Crystal record: AuCu2NiSn2 (C2/m)

The starting structure is that of CuAuSn (I4/mmm), with 1/2 of the Au replaced by Ni in one ordered arrangement.

How was it computed?
Structure relaxed by r2SCAN in our DFT code. Also run on that structure: the hybrid HSE06 (our DFT code). Relaxed separately: PBEsol (our DFT code) and the machine-learned potential SevenNet-l3i5.

Computing times, on virtual CPUs of a shared AMD EPYC server
Method | k-points | One run
r2SCAN (our DFT code) | 9×9×5 | 2.4 min on 2 CPUs
r2SCAN (VASP) | 9×9×5 | not given
PBEsol (our DFT code) | 9×9×5 | 98 s on 2 CPUs
r2SCAN+rVV10 (our DFT code) | 9×9×5 | 87 s on 2 CPUs
HSE06 (our DFT code) | 9×9×5 | 96 s on 16 CPUs
HSE03 (our DFT code) | 9×9×5 | 82 s on 16 CPUs
SevenNet-l3i5 | n/a | under 1 s on 1 CPU
One run is the wall time to compute the 12-atom cell from scratch, at fixed geometry with those k-points, plus any analysis of its bands, orbitals and charges, which differs between methods.

The properties listed below are for a state with no moment on Ni. HSE06 tends to make a metal's bands too wide and its moments too large, so a GGA is often nearer to measurement. The density of states is a broadened average over interpolated bands, and can be 20% or more from the value at the Fermi level itself.

What does the calculation predict?
Property | r2SCAN | HSE06 | PBEsol | SevenNet-l3i5
Formation energy (eV/atom) | −0.055 | n/a | −0.128 | −0.108
Volume per atom (Å³) | 16.29 | n/a | 16.01 | 16.75
Bulk modulus (GPa) | n/a | n/a | 126 | 105
Density of states within 0.4 eV of E_F (states/eV per atom) | 0.34 | 0.27 | 0.35 | n/a
Shear modulus (GPa) | n/a | n/a | 44 | 19
Debye temperature from elasticity (K) | n/a | n/a | 268 | 179
Highest phonon at Γ (cm⁻¹) | n/a | n/a | 222 | 198

It has no band gap in r2SCAN. It has none in HSE06 or HSE03 either.

What is known of its stability?
At 0 K, PBEsol finds no imaginary vibration at the zone centre.

Where are the atoms?
data_AuCu2NiSn2
_symmetry_space_group_name_H-M 'C2/m'
_symmetry_Int_Tables_number 12
_cell_length_a 13.491
_cell_length_b 3.844
_cell_length_c 7.835
_cell_angle_alpha 90
_cell_angle_beta 105.88
_cell_angle_gamma 90
loop_
_atom_site_label
_atom_site_fract_x
_atom_site_fract_y
_atom_site_fract_z
Ni1 0.1277 0 0.5608
Cu1 0 0.5 0
Cu2 0.0015 0 0.2637
Cu3 0 0.5 0.5
Sn1 0.3296 0 0.6432
Sn2 0.3431 0 0.1969
Au1 0.1331 0 0.0658